Relaxed structures: ZrRuP

In ZrRuP, every P atom was replaced by As or Sb. Each began in the structure of ZrRuP, and the atoms and the lattice relaxed within its symmetry.

ZrRuP (P-62m), relaxed in AM05 (VASP):
{"group": "P-62m", "cell": {"a": 6.401, "c": 3.764}, "sites": [["P", "1a", 0, 0, 0], ["P", "2d", "1/3", "2/3", 0.5], ["Ru", "3g", 0, 0.2435, 0.5], ["Zr", "3f", 0, 0.5842, 0]]}

ZrRuAs (P-62m), relaxed in r2SCAN (VASP):
{"group": "P-62m", "cell": {"a": 6.599, "c": 3.921}, "sites": [["As", "1a", 0, 0, 0], ["As", "2d", "1/3", "2/3", 0.5], ["Ru", "3g", 0, 0.244, 0.5], ["Zr", "3f", 0, 0.582, 0]]}

ZrRuAs (P-62m), relaxed in PBEsol (Quantum ESPRESSO):
{"group": "P-62m", "cell": {"a": 6.559, "c": 3.891}, "sites": [["As", "1a", 0, 0, 0], ["As", "2d", "1/3", "2/3", 0.5], ["Ru", "3g", 0, 0.2431, 0.5], ["Zr", "3f", 0, 0.5822, 0]]}

ZrRuAs (P-62m), relaxed in AM05 (VASP):
{"group": "P-62m", "cell": {"a": 6.546, "c": 3.883}, "sites": [["As", "1a", 0, 0, 0], ["As", "2d", "1/3", "2/3", 0.5], ["Ru", "3g", 0, 0.2427, 0.5], ["Zr", "3f", 0, 0.5822, 0]]}

ZrRuSb (P31m), relaxed in PBEsol (Quantum ESPRESSO):
{"group": "P31m", "cell": {"a": 6.777, "c": 4.225}, "sites": [["Ru", "3c", 0, 0.2434, 0.4412], ["Sb", "1a", 0, 0, 0.9424], ["Sb", "2b", "1/3", "2/3", 0.5476], ["Zr", "3c", 0, 0.5738, 0.0463]]}

ZrRuSb (P31m), relaxed in AM05 (VASP):
{"group": "P31m", "cell": {"a": 6.768, "c": 4.208}, "sites": [["Ru", "3c", 0, 0.2428, 0.4475], ["Sb", "1a", 0, 0, 0.9482], ["Sb", "2b", "1/3", "2/3", 0.5423], ["Zr", "3c", 0, 0.5733, 0.0416]]}

ZrRuAs (P31m), held on the lattice of ZrRuP, relaxed in r2SCAN (VASP):
{"group": "P31m", "cell": {"a": 6.449, "c": 3.805}, "sites": [["As", "1a", 0, 0, 0.0001], ["As", "2b", "1/3", "2/3", 0.4999], ["Ru", "3c", 0, 0.2445, 0.5001], ["Zr", "3c", 0, 0.5819, 0.9999]]}

ZrRuAs (P31m), held on the lattice of ZrRuP, relaxed in PBEsol (Quantum ESPRESSO):
{"group": "P31m", "cell": {"a": 6.409, "c": 3.77}, "sites": [["As", "1a", 0, 0, 0.9999], ["As", "2b", "1/3", "2/3", 0.5001], ["Ru", "3c", 0, 0.244, 0.4999], ["Zr", "3c", 0, 0.5822, 0.0001]]}

ZrRuAs (started in P31m), held on the lattice of ZrRuP, relaxed in AM05 (VASP):
{"group": "P-62m", "cell": {"a": 6.401, "c": 3.764}, "sites": [["As", "1a", 0, 0, 0], ["As", "2d", "1/3", "2/3", 0.5], ["Ru", "3g", 0, 0.2436, 0.5], ["Zr", "3f", 0, 0.5823, 0]]}
